Computed properties of ZrSnS4 (P-4m2)

ZrSnS4 was built from HfSnS4 (P-4m2; itself made from HfO2 by substitution) by replacing Hf by Zr.

We optimised the atoms and lattice with plane-wave PBE in VASP, keeping the symmetry. For comparison we relaxed it with the machine-learned potential PET-MAD-S 1.6.

Computing times, on virtual CPUs of a shared server
Method | k-points | One run
PBE (VASP) | 9×9×6 | 3.4 min on 1 CPU
LAK (VASP) | 9×9×6 | 13 min on 1 CPU
PET-MAD-S 1.6 | n/a | under 1 s on 1 CPU
One run is the wall time to compute the 6-atom cell from scratch, at fixed geometry with those k-points, plus any analysis of its bands, orbitals and charges, which differs between methods.

A machine-learned potential finds that this structure, once disturbed, distorts and gains at least 89 meV per atom. The density of states is a broadened average over interpolated bands, and can be 20% or more from the value at the Fermi level itself. The orbitals' densities at the program's own Fermi level add up to more than the PBE density of states. Two such values in three are over 10% too low, and some by half. The formation energy's elemental references include the S8 molecule.

The crystal is tetragonal (P-4m2). Its primitive cell in extended XYZ format, in Å:
6
Lattice="4.3947 0 0 0 4.3947 0 0 0 6.8591" pbc="T T T"
S 0 2.197 4.751
S 2.197 0 5.68
S 2.197 0 2.108
S 0 2.197 1.179
Sn 2.197 2.197 3.43
Zr 0 0 0

Property | PBE | PET-MAD-S 1.6
Formation energy (eV/atom) | −0.747 | −0.930
Volume per atom (Å³) | 22.08 | 22.05
Density of states at E_F (states/eV per atom) | 0.11 | n/a

It has no band gap in PBE, and the states at the Fermi level are mainly S p.

At 0 K, PET-MAD-S 1.6 finds it unstable against strain.